Orthorhombic Na3AlGeSe from first principles

This crystal was modelled from Na3AlCSe (Ima2; itself made from Na3AlP2 by substitution) by replacing C by Ge.

How was it computed?
Structure relaxed by PBEsol in the program GPAW. Also run on that structure: the hybrid HSE06@PBE (GPAW). Relaxed separately: the machine-learned potential SevenNet-0+D3(BJ).

Computing times, on virtual CPUs of a shared server
Method | k-points | One run
PBEsol (GPAW) | 6×6×6 | 2.9 min on 4 CPUs
HSE06@PBE (GPAW) | 3×3×3 | 2.5 min on 4 CPUs
SevenNet-0+D3(BJ) | n/a | under 1 s on 1 CPU
One run is the wall time to compute the 12-atom cell from scratch, at fixed geometry with those k-points, plus any analysis of its bands, orbitals and charges, which differs between methods.

The HSE06@PBE k-mesh misses a band edge, which was reached by a step of 0.08 eV along the PBEsol bands. In PBEsol, the valence edge lies off the points of symmetry and was only roughly located, which at times puts the hole mass 10% or more off.

Where are the atoms?
The crystal is orthorhombic (Ima2). Its primitive cell in fractional coordinates:
a, b, c = 8.312, 8.312, 8.312 Å; α, β, γ = 136.79°, 68.61°, 129.49°
Ge 0.5681 0.7055 0.3626
Ge 0.3428 0.2055 0.6374
Na 0.7401 0.2401 0.5
Na 0.7401 0.7401 0
Na 0.8784 0.8121 0.5662
Na 0.223 0.6683 0.0547
Na 0.2459 0.3121 0.4338
Na 0.6135 0.1683 0.9453
Al 0.282 0.282 0
Al 0.282 0.782 0.5
Se 0.946 0.2921 0.1539
Se 0.1382 0.7921 0.8461

What does the calculation predict?
Property | Method and value
Band gap (eV) | PBEsol gives 0.38, HSE06@PBE gives 0.92
Formation energy (eV/atom) | PBEsol gives −0.451, SevenNet-0+D3(BJ) gives −0.510
Volume per atom (Å³) | PBEsol gives 24.84, SevenNet-0+D3(BJ) gives 24.22
Bulk modulus (GPa) | SevenNet-0+D3(BJ) gives 22
Harmonic-mean electron mass (m_e) | PBEsol gives 0.119
Harmonic-mean hole mass (m_e) | PBEsol gives 1.10

In PBEsol the gap is indirect; the conduction edge is mainly Na s and Ge s.

What is known of its stability?
At 0 K, SevenNet-0+D3(BJ) finds no imaginary vibration at the zone centre.